Relaxed structures: Ti2TaNbC4

In Ti2TaNbC4, one C atom in 16 (site 4 of 4) was replaced by N or P. All runs used one cell of 32 atoms, in which the atoms and the lattice relaxed.

Ti2TaNbC4 (Pmm2), relaxed in r2SCAN:
{"group": "Pmm2", "cell": {"a": 3.116, "b": 4.409, "c": 6.22}, "sites": [["C", "1b", 0, 0.5, 0.5018], ["C", "1b", 0, 0.5, 0.9972], ["C", "1c", 0.5, 0, 0.2557], ["C", "1c", 0.5, 0, 0.745], ["Nb", "1a", 0, 0, 0.996], ["Ta", "1d", 0.5, 0.5, 0.2528], ["Ti", "1a", 0, 0, 0.5035], ["Ti", "1d", 0.5, 0.5, 0.748]]}

Ti2TaNbC4 (Pmm2), relaxed in HSE06:
{"group": "Pmm2", "cell": {"a": 3.099, "b": 4.389, "c": 6.186}, "sites": [["C", "1b", 0, 0.5, 0.5032], ["C", "1b", 0, 0.5, 0.9954], ["C", "1c", 0.5, 0, 0.2567], ["C", "1c", 0.5, 0, 0.7445], ["Nb", "1a", 0, 0, 0.9969], ["Ta", "1d", 0.5, 0.5, 0.2518], ["Ti", "1a", 0, 0, 0.5032], ["Ti", "1d", 0.5, 0.5, 0.7485]]}

Ti2TaNbC4 (Pmm2), relaxed in HSE12s:
{"group": "Pmm2", "cell": {"a": 3.094, "b": 4.381, "c": 6.176}, "sites": [["C", "1b", 0, 0.5, 0.5035], ["C", "1b", 0, 0.5, 0.995], ["C", "1c", 0.5, 0, 0.2568], ["C", "1c", 0.5, 0, 0.7444], ["Nb", "1a", 0, 0, 0.997], ["Ta", "1d", 0.5, 0.5, 0.2518], ["Ti", "1a", 0, 0, 0.5031], ["Ti", "1d", 0.5, 0.5, 0.7483]]}

N substituting for C (site 4 of 4) in Ti2TaNbC4 (Pmm2), 1 in 16, relaxed in r2SCAN:
{"group": "Fmm2", "cell": {"a": 8.801, "b": 12.45, "c": 12.443}, "sites": [["C", "4a", 0, 0, 0.4962], ["C", "4a", 0, 0, 0.7536], ["C", "4a", 0, 0, 0.9983], ["C", "8c", 0, 0.2487, 0.2527], ["C", "8c", 0, 0.2497, 0.9972], ["C", "16e", 0.2487, 0.1246, 0.124], ["C", "16e", 0.2489, 0.1245, 0.3755], ["N", "4a", 0, 0, 0.2531], ["Nb", "8c", 0, 0.1245, 0.6232], ["Nb", "8c", 0, 0.1272, 0.1205], ["Ta", "8b", 0.25, 0.25, 0.2514], ["Ta", "8d", 0.2461, 0, 0.7515], ["Ti", "8b", 0.25, 0.25, 0.4994], ["Ti", "8c", 0, 0.1253, 0.8766], ["Ti", "8c", 0, 0.1261, 0.3789], ["Ti", "8d", 0.2499, 0, 0.4989]]}

N substituting for C (site 4 of 4) in Ti2TaNbC4 (Pmm2), 1 in 16, relaxed in PBEsol:
{"group": "Fmm2", "cell": {"a": 8.744, "b": 12.364, "c": 12.354}, "sites": [["C", "4a", 0, 0, 0.4962], ["C", "4a", 0, 0, 0.7536], ["C", "4a", 0, 0, 0.9979], ["C", "8c", 0, 0.2488, 0.2529], ["C", "8c", 0, 0.2498, 0.997], ["C", "16e", 0.2489, 0.1246, 0.1235], ["C", "16e", 0.249, 0.1245, 0.3761], ["N", "4a", 0, 0, 0.2532], ["Nb", "8c", 0, 0.1246, 0.6234], ["Nb", "8c", 0, 0.1269, 0.1208], ["Ta", "8b", 0.25, 0.25, 0.2513], ["Ta", "8d", 0.2471, 0, 0.7514], ["Ti", "8b", 0.25, 0.25, 0.4994], ["Ti", "8c", 0, 0.1252, 0.8765], ["Ti", "8c", 0, 0.1261, 0.3785], ["Ti", "8d", 0.2497, 0, 0.499]]}

N substituting for C (site 4 of 4) in Ti2TaNbC4 (Pmm2), 1 in 16, relaxed in HSE06:
{"group": "Fmm2", "cell": {"a": 8.759, "b": 12.384, "c": 12.372}, "sites": [["C", "4a", 0, 0, 0.4958], ["C", "4a", 0, 0, 0.7543], ["C", "4a", 0, 0, 0.9982], ["C", "8c", 0, 0.2487, 0.2532], ["C", "8c", 0, 0.2496, 0.9969], ["C", "16e", 0.2485, 0.1247, 0.1231], ["C", "16e", 0.2489, 0.1245, 0.3762], ["N", "4a", 0, 0, 0.2533], ["Nb", "8c", 0, 0.1241, 0.6238], ["Nb", "8c", 0, 0.1273, 0.121], ["Ta", "8b", 0.25, 0.25, 0.2511], ["Ta", "8d", 0.246, 0, 0.7508], ["Ti", "8b", 0.25, 0.25, 0.4998], ["Ti", "8c", 0, 0.1253, 0.8763], ["Ti", "8c", 0, 0.1261, 0.3788], ["Ti", "8d", 0.2498, 0, 0.4989]]}

N substituting for C (site 4 of 4) in Ti2TaNbC4 (Pmm2), 1 in 16, relaxed in HSE12s:
{"group": "Fmm2", "cell": {"a": 8.743, "b": 12.363, "c": 12.349}, "sites": [["C", "4a", 0, 0, 0.4958], ["C", "4a", 0, 0, 0.7543], ["C", "4a", 0, 0, 0.9981], ["C", "8c", 0, 0.2487, 0.2533], ["C", "8c", 0, 0.2496, 0.9969], ["C", "16e", 0.2486, 0.1247, 0.1229], ["C", "16e", 0.2489, 0.1245, 0.3764], ["N", "4a", 0, 0, 0.2536], ["Nb", "8c", 0, 0.1242, 0.6239], ["Nb", "8c", 0, 0.1272, 0.1212], ["Ta", "8b", 0.25, 0.25, 0.251], ["Ta", "8d", 0.2461, 0, 0.7508], ["Ti", "8b", 0.25, 0.25, 0.4997], ["Ti", "8c", 0, 0.1252, 0.8763], ["Ti", "8c", 0, 0.126, 0.3786], ["Ti", "8d", 0.2498, 0, 0.4989]]}

P substituting for C (site 4 of 4) in Ti2TaNbC4 (Pmm2), 1 in 16, relaxed in r2SCAN:
{"group": "Fmm2", "cell": {"a": 8.923, "b": 12.569, "c": 12.569}, "sites": [["C", "4a", 0, 0, 0.4973], ["C", "4a", 0, 0, 0.7538], ["C", "4a", 0, 0, 0.9973], ["C", "8c", 0, 0.2492, 0.9975], ["C", "8c", 0, 0.2497, 0.2527], ["C", "16e", 0.2496, 0.1253, 0.8754], ["C", "16e", 0.2499, 0.1252, 0.1233], ["Nb", "8c", 0, 0.1253, 0.6229], ["Nb", "8c", 0, 0.1303, 0.116], ["P", "4a", 0, 0, 0.2566], ["Ta", "8b", 0.25, 0.25, 0.2517], ["Ta", "8d", 0.2329, 0, 0.7499], ["Ti", "8b", 0.25, 0.25, 0.4996], ["Ti", "8c", 0, 0.1252, 0.8767], ["Ti", "8c", 0, 0.134, 0.3848], ["Ti", "8d", 0.249, 0, 0.4983]]}

P substituting for C (site 4 of 4) in Ti2TaNbC4 (Pmm2), 1 in 16, relaxed in PBEsol:
{"group": "Fmm2", "cell": {"a": 8.863, "b": 12.48, "c": 12.476}, "sites": [["C", "4a", 0, 0, 0.4969], ["C", "4a", 0, 0, 0.7536], ["C", "4a", 0, 0, 0.9972], ["C", "8c", 0, 0.2491, 0.9974], ["C", "8c", 0, 0.2496, 0.2527], ["C", "16e", 0.2498, 0.1251, 0.123], ["C", "16e", 0.2498, 0.1252, 0.8759], ["Nb", "8c", 0, 0.1253, 0.623], ["Nb", "8c", 0, 0.1302, 0.1163], ["P", "4a", 0, 0, 0.2573], ["Ta", "8b", 0.25, 0.25, 0.2513], ["Ta", "8d", 0.2333, 0, 0.75], ["Ti", "8b", 0.25, 0.25, 0.4995], ["Ti", "8c", 0, 0.1251, 0.8764], ["Ti", "8c", 0, 0.1343, 0.3847], ["Ti", "8d", 0.2491, 0, 0.4985]]}

P substituting for C (site 4 of 4) in Ti2TaNbC4 (Pmm2), 1 in 16, relaxed in HSE06:
{"group": "Fmm2", "cell": {"a": 8.878, "b": 12.501, "c": 12.499}, "sites": [["C", "4a", 0, 0, 0.4967], ["C", "4a", 0, 0, 0.7547], ["C", "4a", 0, 0, 0.9971], ["C", "8c", 0, 0.2489, 0.9973], ["C", "8c", 0, 0.2496, 0.2532], ["C", "16e", 0.2494, 0.1253, 0.1223], ["C", "16e", 0.2499, 0.1252, 0.876], ["Nb", "8c", 0, 0.1248, 0.6236], ["Nb", "8c", 0, 0.1302, 0.1166], ["P", "4a", 0, 0, 0.2575], ["Ta", "8b", 0.25, 0.25, 0.2515], ["Ta", "8d", 0.2328, 0, 0.7485], ["Ti", "8b", 0.25, 0.25, 0.0001], ["Ti", "8c", 0, 0.1248, 0.8763], ["Ti", "8c", 0, 0.1344, 0.3851], ["Ti", "8d", 0.2487, 0, 0.4981]]}

P substituting for C (site 4 of 4) in Ti2TaNbC4 (Pmm2), 1 in 16, relaxed in HSE12s:
{"group": "Fmm2", "cell": {"a": 8.863, "b": 12.481, "c": 12.477}, "sites": [["C", "4a", 0, 0, 0.4967], ["C", "4a", 0, 0, 0.7548], ["C", "4a", 0, 0, 0.997], ["C", "8c", 0, 0.2489, 0.9973], ["C", "8c", 0, 0.2497, 0.2533], ["C", "16e", 0.2495, 0.1254, 0.1221], ["C", "16e", 0.2498, 0.1253, 0.8762], ["Nb", "8c", 0, 0.1248, 0.6237], ["Nb", "8c", 0, 0.1303, 0.1167], ["P", "4a", 0, 0, 0.2574], ["Ta", "8b", 0.25, 0.25, 0.2514], ["Ta", "8d", 0.2328, 0, 0.7485], ["Ti", "8b", 0.25, 0.25, 0], ["Ti", "8c", 0, 0.1248, 0.8763], ["Ti", "8c", 0, 0.1343, 0.385], ["Ti", "8d", 0.2489, 0, 0.4981]]}
